Trigonal LaAmI6 from first principles

LaAmI6 was derived from AmCl3 (P63/m) by replacing Cl by I, then making a 2 + 2 superlattice of Am and La (0001) planes.

Method
We optimised the atoms and lattice with plane-wave PBEsol in our DFT code, keeping the symmetry.

Computing times, on virtual CPUs of a shared AMD EPYC server
Method | k-points | One run
PBEsol (our DFT code) | 4×5×5 | 2.8 min on 6 CPUs
v2-sregTM (VASP) | 4×5×5 | not given
HISS (our DFT code) | 2×3×3 | 27 min on 8 CPUs
HSE06 (our DFT code) | 4×5×5 | 45 min on 16 CPUs
One run is the wall time to compute the 16-atom cell from scratch, at fixed geometry with those k-points, plus any analysis of its bands, orbitals and charges, which differs between methods.

PBEsol often misses the gap of magnetic compounds like this one. The formation energy's elemental references include fcc Am and the I2 molecule. Spin-orbit coupling leaves real trivalent Am with no net moment, so Am's spin moment doesn't compare with a measured moment. A false metallic state tends to favour parallel spins. Real UO2, for one, is an antiferromagnet, and NpO2 and PuO2 have no ordered moment. Spin-orbit coupling is left out of the properties listed below, though it is strong in a 5f shell. PBEsol: Without a Hubbard U, the 5f levels lie too near the Fermi level, and PBEsol's volumes for magnetic 5f compounds are typically 4 to 5% below the measured ones. Bulk LaAmI6 (2 + 2 superlattice) was computed with parallel spins. At its relaxed geometry under PBEsol, one antiparallel start ends about 45 meV per magnetic atom higher, and no other order was tried.

Structure
data_LaAmI6
_symmetry_space_group_name_H-M 'P-3'
_symmetry_Int_Tables_number 147
_cell_length_a 8.72
_cell_length_b 8.72
_cell_length_c 9.018
_cell_angle_alpha 90
_cell_angle_beta 90
_cell_angle_gamma 120
loop_
_atom_site_label
_atom_site_fract_x
_atom_site_fract_y
_atom_site_fract_z
I1 0.3858 0.2989 0.3704
I2 0.0874 0.3866 0.1208
La1 0.3333 0.6667 0.3748
Am1 0.6667 0.3333 0.1234

Properties
Property | PBEsol
Formation energy (eV/atom) | −1.579
Spin moment per atom (μB) | 0.75
Volume per atom (Å³) | 37.12

r2SCAN in our DFT code has no result, as it didn't converge within the allowed steps.